Relaxed structures: SnGe3

One point defect at a time was put into SnGe3: Ge vacancy (site 5 of 6); Sn-on-Ge antisite (site 5 of 6); Sn vacancy (site 2 of 2). The perfect cell has 32 atoms. Its lattice was held, and the atoms relaxed.

A neutral Sn-on-Ge antisite (site 5 of 6) in SnGe3 (P3m1), 32-atom cell, relaxed in LDA:
{"group": "P3m1", "cell": {"a": 8.191, "c": 13.71}, "sites": [["Ge", "1a", 0, 0, 0.4193], ["Ge", "1a", 0, 0, 0.5971], ["Ge", "1a", 0, 0, 0.8854], ["Ge", "1b", "1/3", "2/3", 0.8418], ["Ge", "1c", "2/3", "1/3", 0.3611], ["Ge", "3d", 0.1664, 0.3328, 0.3644], ["Ge", "3d", 0.3343, 0.1671, 0.832], ["Ge", "3d", 0.3344, 0.1672, 0.6519], ["Ge", "3d", 0.5011, 0.0021, 0.889], ["Ge", "3d", 0.5013, 0.0025, 0.4166], ["Ge", "3d", 0.5065, 0.0131, 0.5934], ["Sn", "1a", 0, 0, 0.075], ["Sn", "1b", "1/3", "2/3", 0.6524], ["Sn", "1c", "2/3", "1/3", 0.1726], ["Sn", "3d", 0.1658, 0.3317, 0.1733], ["Sn", "3d", 0.5001, 0.0002, 0.0778]]}

A neutral Sn vacancy (site 2 of 2) in SnGe3 (P3m1), 32-atom cell, relaxed in r2SCAN:
{"group": "P3m1", "cell": {"a": 8.292, "c": 13.859}, "sites": [["Ge", "1a", 0, 0, 0.3368], ["Ge", "1b", "1/3", "2/3", 0.4143], ["Ge", "1b", "1/3", "2/3", 0.5942], ["Ge", "1b", "1/3", "2/3", 0.8872], ["Ge", "1c", "2/3", "1/3", 0.655], ["Ge", "1c", "2/3", "1/3", 0.8397], ["Ge", "3d", 0.1652, 0.3303, 0.832], ["Ge", "3d", 0.1661, 0.3322, 0.6512], ["Ge", "3d", 0.3213, 0.1607, 0.4151], ["Ge", "3d", 0.3306, 0.1653, 0.8944], ["Ge", "3d", 0.334, 0.167, 0.5949], ["Ge", "3d", 0.5022, 0.0045, 0.3632], ["Sn", "1b", "1/3", "2/3", 0.0785], ["Sn", "3d", 0.2551, 0.1276, 0.0866], ["Sn", "3d", 0.5089, 0.0178, 0.17]]}
